Relaxed structures: Al5P2As3

Films of Al5P2As3 with (010) faces were cut to different thicknesses. Each has the bulk's composition, and bare surfaces. Indices refer to the conventional cell of the ordered crystal (Cm). On the cubic axes of the simpler crystal in which P and As aren't told apart, (010) is of the type {110}. The in-plane lattice was held at the bulk's, and all atoms relaxed.

The (010) surface of Al5P2As3 (Cm), 4.0 Å film, relaxed in PBEsol (GPAW):
20
Lattice="11.8749 -0.0026 0 -2.6349 9.3316 0 0 0 14.9797" pbc="T T F"
As 8.134 1.313 6.234
As 2.884 3.209 6.201
As -1.105 8.767 6.191
P 9.443 5.046 6.392
P 4.199 6.925 6.404
Al 3.097 1 7.204
Al 9.678 2.893 7.263
Al 4.401 4.775 7.292
Al -0.908 6.589 7.266
Al 5.717 8.46 7.289
Al 11.656 0.108 7.688
Al 6.347 1.922 7.714
Al 1.097 3.796 7.691
Al 2.423 7.56 7.717
Al 7.717 5.664 7.775
P 4.823 0.382 8.587
P -0.421 2.261 8.575
As 0.879 5.98 8.746
As 6.15 4.1 8.789
As 7.504 7.873 8.778

The (010) surface of Al5P2As3 (Cm), 5.9 Å film, relaxed in PBEsol (GPAW):
30
Lattice="11.8749 -0.0026 0 -2.6349 9.3316 0 0 0 16.9594" pbc="T T F"
As 7.89 1.417 6.245
As 2.614 3.261 6.24
As -1.337 8.884 6.241
P 9.263 5.092 6.354
P 3.936 7.028 6.355
Al 3.151 0.983 6.895
Al 9.723 2.876 6.915
Al 4.38 4.802 6.887
Al -0.899 6.581 6.885
Al 5.705 8.449 6.883
P 4.816 0.391 8.48
Al 6.805 1.749 8.48
P -0.471 2.27 8.48
Al 1.541 3.596 8.48
As 6.129 4.141 8.48
Al 8.226 5.476 8.48
As 0.866 5.987 8.48
Al 2.897 7.424 8.48
As 7.473 7.85 8.48
Al -2.385 9.304 8.48
Al 9.723 2.876 10.045
Al 3.151 0.983 10.064
Al 4.38 4.802 10.072
Al -0.899 6.581 10.074
Al 5.705 8.449 10.076
P 9.263 5.092 10.606
P 3.936 7.028 10.604
As 7.89 1.417 10.715
As 2.614 3.261 10.719
As -1.337 8.884 10.718

The (010) surface of Al5P2As3 (Cm), 7.9 Å film, relaxed in PBEsol (GPAW):
40
Lattice="11.8749 -0.0026 0 -2.6349 9.3316 0 0 0 18.9391" pbc="T T F"
As 7.898 1.413 6.204
As 2.63 3.254 6.214
As -1.342 8.887 6.213
P 9.269 5.099 6.355
P 3.924 7.025 6.359
Al 3.075 1 7.023
Al 9.647 2.898 7.035
Al 4.319 4.819 7.006
Al -0.957 6.618 7.007
Al 5.639 8.473 6.99
Al 0.136 0.011 8.341
Al 6.702 1.78 8.327
Al 1.439 3.639 8.333
Al 8.134 5.518 8.372
Al 2.816 7.446 8.394
P 4.762 0.402 8.542
P -0.532 2.301 8.535
As 6.078 4.161 8.536
As 7.402 7.87 8.537
As 0.803 6.013 8.554
As 8.058 1.346 10.385
As 2.782 3.205 10.402
P 9.382 5.066 10.397
P 4.088 6.965 10.404
As -1.177 8.828 10.403
Al 10.071 2.779 10.545
Al 3.514 0.853 10.567
Al 4.756 4.675 10.598
Al -0.552 6.447 10.612
Al 6.059 8.303 10.606
Al 11.574 0.152 11.933
Al 6.298 1.951 11.932
Al 1.019 3.809 11.949
Al 7.695 5.665 11.916
Al 2.392 7.565 11.905
P 4.649 0.435 12.584
P 11.179 2.358 12.58
As 5.912 4.22 12.726
As 0.643 6.08 12.735
As 7.25 7.918 12.725
